Relaxed structures: In6NAs5

In In6NAs5, one As atom in 15 (site 2 of 3) was replaced by Se or Sn. All runs used one cell of 36 atoms, in which the atoms and the lattice relaxed.

In6NAs5 (Cm), relaxed in PBEsol:
{"group": "Cm", "cell": {"a": 7.186, "b": 12.541, "c": 7.192, "beta": 108.89}, "sites": [["As", "2a", 0.3406, 0, 0.9948], ["As", "4b", 0.3304, 0.3409, 0.9983], ["As", "4b", 0.3321, 0.1696, 0.5031], ["In", "2a", 0.1619, 0, 0.6067], ["In", "2a", 0.2271, 0.5, 0.1772], ["In", "4b", 0.2097, 0.1674, 0.1206], ["In", "4b", 0.2211, 0.3573, 0.6124], ["N", "2a", 0.3336, 0.5, 0.5024]]}

Se substituting for As (site 2 of 3) in In6NAs5 (Cm), 1 in 15, relaxed in PBEsol:
36
Lattice="1.2694 -6.2789 6.8303 1.2694 6.2789 6.8303 -9.5483 0 6.7232" pbc="T T T"
N -2.372 0 3.398
In -0.271 0 4.127
Se -7.061 0 6.709
As 0.059 -4.291 6.779
As -3.564 -2.024 6.772
As 0.1 0 6.771
As -3.564 2.024 6.772
As 0.059 4.291 6.779
In -1.115 -2.112 7.64
In -1.115 2.112 7.64
In -4.609 0 8.033
As -4.718 -4.161 10.247
As -8.312 -2.103 10.176
As -1.121 -2.13 10.248
N -4.692 0 10.218
As -8.312 2.103 10.176
As -1.121 2.13 10.248
As -4.718 4.161 10.247
In -5.769 -1.792 10.923
In -5.769 1.792 10.923
In -2.164 -4.493 10.964
In 1.426 -1.805 10.966
In -2.579 0 10.956
In 1.426 1.805 10.966
In -2.164 4.493 10.964
As -5.866 -1.985 13.557
As -2.186 0 13.593
As -5.866 1.985 13.557
In -7.081 -4.112 14.409
In -7.081 4.112 14.409
In -3.445 -2.079 14.467
In -3.445 2.079 14.467
In -7.112 0 14.738
In 0.156 0 14.849
N -7.08 0 16.958
In -4.974 0 17.602

Sn substituting for As (site 2 of 3) in In6NAs5 (Cm), 1 in 15, spin-polarized, relaxed in PBEsol:
36
Lattice="1.2448 -6.2954 6.8809 1.2448 6.2954 6.8809 -9.5185 0 6.8025" pbc="T T T"
N -2.365 0 3.434
In -0.259 0 4.163
As -3.569 -1.967 6.806
Sn -7.082 0 6.758
As 0.075 0 6.821
As -3.569 1.967 6.806
As 0.039 -4.292 6.872
As 0.039 4.292 6.872
In -1.141 -2.113 7.697
In -1.141 2.113 7.697
In -4.679 0 8.169
As -4.724 -4.16 10.244
As -4.724 4.16 10.244
As -8.317 -2.154 10.297
As -1.143 -2.14 10.313
As -1.143 2.14 10.313
As -8.317 2.154 10.297
N -4.674 0 10.359
In -2.199 -4.505 11.046
In -5.765 -1.812 11.035
In -5.765 1.812 11.035
In -2.199 4.505 11.046
In 1.383 -1.791 11.108
In -2.568 0 11.07
In 1.383 1.791 11.108
As -5.867 -1.939 13.674
As -2.186 0 13.709
As -5.867 1.939 13.674
In -3.429 -2.123 14.523
In -3.429 2.123 14.523
In -7.059 -4.045 14.574
In -7.059 4.045 14.574
In -7.118 0 14.895
In 0.146 0 14.988
N -7.115 0 17.092
In -5 0 17.781
